Orthorhombic Ba2TlAlO5 from first principles

Ba2TlAlO5 was built from Ba2InGaO5 (Ima2) by replacing Ga by Al, then replacing In by Tl.

We optimised the atoms and lattice with plane-wave r2SCAN in our DFT code, keeping the symmetry. We then ran the hybrid HSE06 (VASP) on the result.

Computing times, on virtual CPUs of a shared AMD EPYC server
Method | k-points | One run
r2SCAN (our DFT code) | 4×4×4 | 68 s on 1 CPU
r2SCAN (VASP) | 4×4×4 | not given
SCAN+rVV10 (VASP) | 4×4×4 | not given
LAK (VASP) | 4×4×4 | not given
SCAN0 (VASP) | 2×2×2 | not given
HSE06 (VASP) | 2×2×2 | not given
One run is the wall time to compute the 18-atom cell from scratch, at fixed geometry with those k-points, plus any analysis of its bands, orbitals and charges, which differs between methods.

A machine-learned potential finds that this structure, once disturbed, distorts and gains at least 7 meV per atom. Spin-orbit coupling is left out of the properties listed below, though the crystal holds Tl.

The crystal is orthorhombic (Imma). Its primitive cell in POSCAR format:
Ba2TlAlO5
1.0
0 0 5.8971
0 6.2719 0
-7.8222 3.1359 2.9485
O Al Tl Ba
10 2 2 4
Direct
0.9951 0 0.5
0.4951 0 0.5
0.7578 0.7627 0.9746
0.7324 0.2373 0.0254
0.2324 0.2373 0.0254
0.2578 0.7627 0.9746
0.6503 0.2223 0.6897
0.3399 0.7777 0.3103
0.8399 0.412 0.3103
0.1503 0.588 0.6897
0.2451 0.831 0.5
0.7451 0.169 0.5
0.4951 0 0
0.9951 0.5 0
0.1162 0.1388 0.7579
0.874 0.8612 0.2421
0.374 0.3967 0.2421
0.6162 0.6033 0.7579

Property | Method and value
Band gap (eV) | r2SCAN gives 0.00, HSE06 gives 0.54
Formation energy (eV/atom) | r2SCAN gives −2.494
Volume per atom (Å³) | r2SCAN gives 16.07
Highest TO phonon at Γ (cm⁻¹) | r2SCAN gives 779

It has no band gap in r2SCAN. SCAN0 typically makes a semiconductor's gap 0.7 eV too wide. The hybrid SCAN0 in the program VASP disagrees on the band gap, giving 1.40 eV.

At 0 K, r2SCAN finds it unstable, with imaginary vibration at the zone centre (down to 257i cm⁻¹).